Crystal record: CeRu2As2 (I4/mmm)

CeRu2As2 was modelled from CeRu2P2 (I4/mmm) by replacing P by As.

Structure relaxed by PBEsol in the program GPAW. Also run on that structure: PBEsol+SOC (VASP). Relaxed separately: the machine-learned potential PET-OMat-S.

Computing times, on virtual CPUs of a shared Intel Xeon server
Method | k-points | One run
PBEsol (GPAW) | 11×11×11 | 3.5 min on 8 CPUs
PBEsol+SOC (VASP) | 11×11×11 | not given
OFR2 (VASP) | 11×11×11 | not given
PET-OMat-S | n/a | under 1 s on 1 CPU
One run is the wall time to compute the 5-atom cell from scratch, at fixed geometry with those k-points, plus any analysis of its bands, orbitals and charges, which differs between methods.

The spins were started parallel, and another order may lie lower.

data_CeRu2As2
_symmetry_space_group_name_H-M 'I4/mmm'
_symmetry_Int_Tables_number 139
_cell_length_a 4.142
_cell_length_b 4.142
_cell_length_c 10.206
_cell_angle_alpha 90
_cell_angle_beta 90
_cell_angle_gamma 90
loop_
_atom_site_label
_atom_site_fract_x
_atom_site_fract_y
_atom_site_fract_z
As1 0 0 0.3728
Ru1 0 0.5 0.25
Ce1 0 0 0

Property | Method and value
Formation energy (eV/atom) | PBEsol gives −0.699, PET-OMat-S gives −0.688
Spin moment per atom (μB) | PBEsol gives 0.08, PBEsol+SOC gives 0.09
Volume per atom (Å³) | PBEsol gives 17.51, PET-OMat-S gives 18.33
Bulk modulus (GPa) | PET-OMat-S gives 105

It has no band gap in PBEsol, and the states at the Fermi level are mainly Ce f.

The measured lattice constant a is 4.1696 Å at 300 K (Cheng et al., 2019), while PBEsol gives 4.142 Å. The measured lattice constant c is 10.3868 Å at 300 K (Cheng et al., 2019), while PBEsol gives 10.206 Å. The measured volume per atom is 18.06 Å³ at 300 K (Cheng et al., 2019), while PBEsol gives 17.51 Å³.

At 0 K, PET-OMat-S finds no imaginary vibration in a supercell of 40 atoms.